Relaxed structures: TaWMoS6

Biaxial strain was applied to TaWMoS6 in the (0001) plane. Positive strain is tensile. Indices refer to the conventional cell of the ordered crystal (P3m1). The atoms and the rest of the lattice relaxed, so that the only stress is the imposed one.

TaWMoS6 (P3m1), -1.5% biaxial strain in the (0001) plane, relaxed in r2SCAN+D3(BJ) (our DFT code):
{"group": "P3m1", "cell": {"a": 3.174, "c": 18.421}, "sites": [["Mo", "1a", 0, 0, 0.3327], ["S", "1a", 0, 0, 0.0839], ["S", "1a", 0, 0, 0.9149], ["S", "1b", "1/3", "2/3", 0.5791], ["S", "1b", "1/3", "2/3", 0.7527], ["S", "1c", "2/3", "1/3", 0.2485], ["S", "1c", "2/3", "1/3", 0.4168], ["Ta", "1c", "2/3", "1/3", 0.6659], ["W", "1b", "1/3", "2/3", 0.9994]]}

TaWMoS6 (P3m1), -1.5% biaxial strain in the (0001) plane, relaxed in rVV10 (Quantum ESPRESSO):
{"group": "P3m1", "cell": {"a": 3.219, "c": 18.515}, "sites": [["Mo", "1a", 0, 0, 0.3324], ["S", "1a", 0, 0, 0.0851], ["S", "1a", 0, 0, 0.9143], ["S", "1b", "1/3", "2/3", 0.5783], ["S", "1b", "1/3", "2/3", 0.7535], ["S", "1c", "2/3", "1/3", 0.2473], ["S", "1c", "2/3", "1/3", 0.4174], ["Ta", "1c", "2/3", "1/3", 0.6659], ["W", "1b", "1/3", "2/3", 0.9997]]}

TaWMoS6 (P3m1), -0.75% biaxial strain in the (0001) plane, relaxed in r2SCAN+D3(BJ) (our DFT code):
{"group": "P3m1", "cell": {"a": 3.198, "c": 18.362}, "sites": [["Mo", "1a", 0, 0, 0.3325], ["S", "1a", 0, 0, 0.084], ["S", "1a", 0, 0, 0.9153], ["S", "1b", "1/3", "2/3", 0.5792], ["S", "1b", "1/3", "2/3", 0.7525], ["S", "1c", "2/3", "1/3", 0.2485], ["S", "1c", "2/3", "1/3", 0.4165], ["Ta", "1c", "2/3", "1/3", 0.6659], ["W", "1b", "1/3", "2/3", 0.9997]]}

TaWMoS6 (P3m1), -0.75% biaxial strain in the (0001) plane, relaxed in rVV10 (Quantum ESPRESSO):
{"group": "P3m1", "cell": {"a": 3.243, "c": 18.443}, "sites": [["Mo", "1a", 0, 0, 0.3323], ["S", "1a", 0, 0, 0.0851], ["S", "1a", 0, 0, 0.9146], ["S", "1b", "1/3", "2/3", 0.5783], ["S", "1b", "1/3", "2/3", 0.7533], ["S", "1c", "2/3", "1/3", 0.2473], ["S", "1c", "2/3", "1/3", 0.4172], ["Ta", "1c", "2/3", "1/3", 0.6658], ["W", "1b", "1/3", "2/3", 0.9999]]}

TaWMoS6 (P3m1), +0.75% biaxial strain in the (0001) plane, relaxed in r2SCAN+D3(BJ) (our DFT code):
{"group": "P3m1", "cell": {"a": 3.246, "c": 18.245}, "sites": [["Mo", "1a", 0, 0, 0.3322], ["S", "1a", 0, 0, 0.084], ["S", "1a", 0, 0, 0.916], ["S", "1b", "1/3", "2/3", 0.5794], ["S", "1b", "1/3", "2/3", 0.7521], ["S", "1c", "2/3", "1/3", 0.2485], ["S", "1c", "2/3", "1/3", 0.416], ["Ta", "1c", "2/3", "1/3", 0.6658], ["W", "1b", "1/3", "2/3", 0.0001]]}

TaWMoS6 (P3m1), +0.75% biaxial strain in the (0001) plane, relaxed in rVV10 (Quantum ESPRESSO):
{"group": "P3m1", "cell": {"a": 3.292, "c": 18.299}, "sites": [["Mo", "1a", 0, 0, 0.3321], ["S", "1a", 0, 0, 0.0851], ["S", "1a", 0, 0, 0.915], ["S", "1b", "1/3", "2/3", 0.5785], ["S", "1b", "1/3", "2/3", 0.753], ["S", "1c", "2/3", "1/3", 0.2473], ["S", "1c", "2/3", "1/3", 0.4169], ["Ta", "1c", "2/3", "1/3", 0.6658], ["W", "1b", "1/3", "2/3", 0.0002]]}

TaWMoS6 (P3m1), +1.5% biaxial strain in the (0001) plane, relaxed in r2SCAN+D3(BJ) (our DFT code):
{"group": "P3m1", "cell": {"a": 3.271, "c": 18.188}, "sites": [["Mo", "1a", 0, 0, 0.3321], ["S", "1a", 0, 0, 0.0839], ["S", "1a", 0, 0, 0.9163], ["S", "1b", "1/3", "2/3", 0.5795], ["S", "1b", "1/3", "2/3", 0.7519], ["S", "1c", "2/3", "1/3", 0.2485], ["S", "1c", "2/3", "1/3", 0.4157], ["Ta", "1c", "2/3", "1/3", 0.6657], ["W", "1b", "1/3", "2/3", 0.0002]]}

TaWMoS6 (P3m1), +1.5% biaxial strain in the (0001) plane, relaxed in rVV10 (Quantum ESPRESSO):
{"group": "P3m1", "cell": {"a": 3.317, "c": 18.229}, "sites": [["Mo", "1a", 0, 0, 0.332], ["S", "1a", 0, 0, 0.0852], ["S", "1a", 0, 0, 0.9153], ["S", "1b", "1/3", "2/3", 0.5785], ["S", "1b", "1/3", "2/3", 0.7528], ["S", "1c", "2/3", "1/3", 0.2473], ["S", "1c", "2/3", "1/3", 0.4167], ["Ta", "1c", "2/3", "1/3", 0.6657], ["W", "1b", "1/3", "2/3", 0.0003]]}

TaWMoS6 (P3m1), +1.5% biaxial strain in the (0001) plane, other dimensions held, relaxed in r2SCAN+D3(BJ) (our DFT code):
{"group": "P3m1", "cell": {"a": 3.271, "c": 18.309}, "sites": [["Mo", "1a", 0, 0, 0.3322], ["S", "1a", 0, 0, 0.0834], ["S", "1a", 0, 0, 0.9167], ["S", "1b", "1/3", "2/3", 0.5801], ["S", "1b", "1/3", "2/3", 0.7514], ["S", "1c", "2/3", "1/3", 0.2491], ["S", "1c", "2/3", "1/3", 0.4153], ["Ta", "1c", "2/3", "1/3", 0.6657], ["W", "1b", "1/3", "2/3", 0.0001]]}

TaWMoS6 (P3m1), +1.5% biaxial strain in the (0001) plane, other dimensions held, relaxed in rVV10 (Quantum ESPRESSO):
{"group": "P3m1", "cell": {"a": 3.317, "c": 18.365}, "sites": [["Mo", "1a", 0, 0, 0.3321], ["S", "1a", 0, 0, 0.0845], ["S", "1a", 0, 0, 0.9157], ["S", "1b", "1/3", "2/3", 0.5791], ["S", "1b", "1/3", "2/3", 0.7523], ["S", "1c", "2/3", "1/3", 0.248], ["S", "1c", "2/3", "1/3", 0.4163], ["Ta", "1c", "2/3", "1/3", 0.6657], ["W", "1b", "1/3", "2/3", 0.0002]]}
